Relaxed structures: V3Te

In V3Te, one Te atom in 8 was replaced by Se or I. All runs used one cell of 32 atoms, in which the atoms and the lattice relaxed.

V3Te (Pm-3n), relaxed in r2SCAN+SOC:
{"group": "Pm-3n", "cell": {"a": 4.883}, "sites": [["Te", "2a", 0, 0, 0], ["V", "6d", 0, 0.25, 0.5]]}

Se substituting for Te in V3Te (Pm-3n), 1 in 8, relaxed in r2SCAN:
{"group": "Im-3", "cell": {"a": 9.722}, "sites": [["Se", "2a", 0, 0, 0], ["Te", "6b", 0, 0, 0.5], ["Te", "8c", 0.25, 0.25, 0.25], ["V", "24g", 0, 0.1231, 0.2448], ["V", "24g", 0, 0.3747, 0.25]]}

Se substituting for Te in V3Te (Pm-3n), 1 in 8, relaxed in PBEsol:
{"group": "Im-3", "cell": {"a": 9.655}, "sites": [["Se", "2a", 0, 0, 0], ["Te", "6b", 0, 0, 0.5], ["Te", "8c", 0.25, 0.25, 0.25], ["V", "24g", 0, 0.1231, 0.2447], ["V", "24g", 0, 0.3746, 0.2499]]}

Se substituting for Te in V3Te (Pm-3n), 1 in 8, relaxed in r2SCAN+SOC:
{"group": "Im-3", "cell": {"a": 9.722}, "sites": [["Se", "2a", 0, 0, 0], ["Te", "6b", 0, 0, 0.5], ["Te", "8c", 0.25, 0.25, 0.25], ["V", "24g", 0, 0.1233, 0.2448], ["V", "24g", 0, 0.3746, 0.25]]}

Se substituting for Te in V3Te (Pm-3n), 1 in 8, relaxed in HSE06:
{"group": "Im-3", "cell": {"a": 9.648}, "sites": [["Se", "2a", 0, 0, 0], ["Te", "6b", 0, 0, 0.5], ["Te", "8c", 0.25, 0.25, 0.25], ["V", "24g", 0, 0.1232, 0.2446], ["V", "24g", 0, 0.3747, 0.2501]]}

I substituting for Te in V3Te (Pm-3n), 1 in 8, relaxed in r2SCAN:
{"group": "Im-3", "cell": {"a": 9.764}, "sites": [["I", "2a", 0, 0, 0], ["Te", "6b", 0, 0, 0.5], ["Te", "8c", 0.25, 0.25, 0.25], ["V", "24g", 0, 0.1249, 0.2504], ["V", "24g", 0, 0.3749, 0.2498]]}

I substituting for Te in V3Te (Pm-3n), 1 in 8, relaxed in PBEsol:
{"group": "Im-3", "cell": {"a": 9.697}, "sites": [["I", "2a", 0, 0, 0], ["Te", "6b", 0, 0, 0.5], ["Te", "8c", 0.25, 0.25, 0.25], ["V", "24g", 0, 0.1249, 0.2502], ["V", "24g", 0, 0.3749, 0.2498]]}

I substituting for Te in V3Te (Pm-3n), 1 in 8, relaxed in r2SCAN+SOC:
{"group": "Im-3", "cell": {"a": 9.765}, "sites": [["I", "2a", 0, 0, 0], ["Te", "6b", 0, 0, 0.5], ["Te", "8c", 0.25, 0.25, 0.25], ["V", "24g", 0, 0.125, 0.2504], ["V", "24g", 0, 0.3749, 0.2498]]}

I substituting for Te in V3Te (Pm-3n), 1 in 8, relaxed in HSE06:
{"group": "Im-3", "cell": {"a": 9.688}, "sites": [["I", "2a", 0, 0, 0], ["Te", "6b", 0, 0, 0.5], ["Te", "8c", 0.25, 0.25, 0.25], ["V", "24g", 0, 0.1247, 0.2502], ["V", "24g", 0, 0.3748, 0.2498]]}
